Relaxed structures: Sc2In2GaN5

Biaxial strain was applied to Sc2In2GaN5 in the (0001) plane. Positive strain is tensile. The atoms and the rest of the lattice relaxed, so that the only stress is the imposed one.

Sc2In2GaN5 (R3m), -0.75% biaxial strain in the (0001) plane, relaxed in LDA (VASP):
{"group": "R3m", "cell": {"a": 3.153, "c": 38.327}, "sites": [["Ga", "3a", 0, 0, 0.2014], ["In", "3a", 0, 0, 0.8016], ["In", "3a", 0, 0, 0.9989], ["N", "3a", 0, 0, 0.0993], ["N", "3a", 0, 0, 0.2966], ["N", "3a", 0, 0, 0.5046], ["N", "3a", 0, 0, 0.7014], ["N", "3a", 0, 0, 0.8984], ["Sc", "3a", 0, 0, 0.4002], ["Sc", "3a", 0, 0, 0.5976]]}

Sc2In2GaN5 (R3m), +0.75% biaxial strain in the (0001) plane, relaxed in LDA (VASP):
{"group": "R3m", "cell": {"a": 3.201, "c": 38.004}, "sites": [["Ga", "3a", 0, 0, 0.2014], ["In", "3a", 0, 0, 0.8015], ["In", "3a", 0, 0, 0.9989], ["N", "3a", 0, 0, 0.0993], ["N", "3a", 0, 0, 0.2966], ["N", "3a", 0, 0, 0.5046], ["N", "3a", 0, 0, 0.7014], ["N", "3a", 0, 0, 0.8985], ["Sc", "3a", 0, 0, 0.4002], ["Sc", "3a", 0, 0, 0.5976]]}

Sc2In2GaN5 (R3m), +1.5% biaxial strain in the (0001) plane, relaxed in LDA (VASP):
{"group": "R3m", "cell": {"a": 3.225, "c": 37.843}, "sites": [["Ga", "3a", 0, 0, 0.7986], ["In", "3a", 0, 0, 0.0011], ["In", "3a", 0, 0, 0.1986], ["N", "3a", 0, 0, 0.1014], ["N", "3a", 0, 0, 0.2986], ["N", "3a", 0, 0, 0.4955], ["N", "3a", 0, 0, 0.7033], ["N", "3a", 0, 0, 0.9007], ["Sc", "3a", 0, 0, 0.4024], ["Sc", "3a", 0, 0, 0.5998]]}

Sc2In2GaN5 (R3m), +1.5% biaxial strain in the (0001) plane, other dimensions held, relaxed in LDA (VASP):
{"group": "R3m", "cell": {"a": 3.225, "c": 38.144}, "sites": [["Ga", "3a", 0, 0, 0.7986], ["In", "3a", 0, 0, 0.0011], ["In", "3a", 0, 0, 0.1986], ["N", "3a", 0, 0, 0.1014], ["N", "3a", 0, 0, 0.2986], ["N", "3a", 0, 0, 0.4955], ["N", "3a", 0, 0, 0.7033], ["N", "3a", 0, 0, 0.9008], ["Sc", "3a", 0, 0, 0.4024], ["Sc", "3a", 0, 0, 0.5998]]}
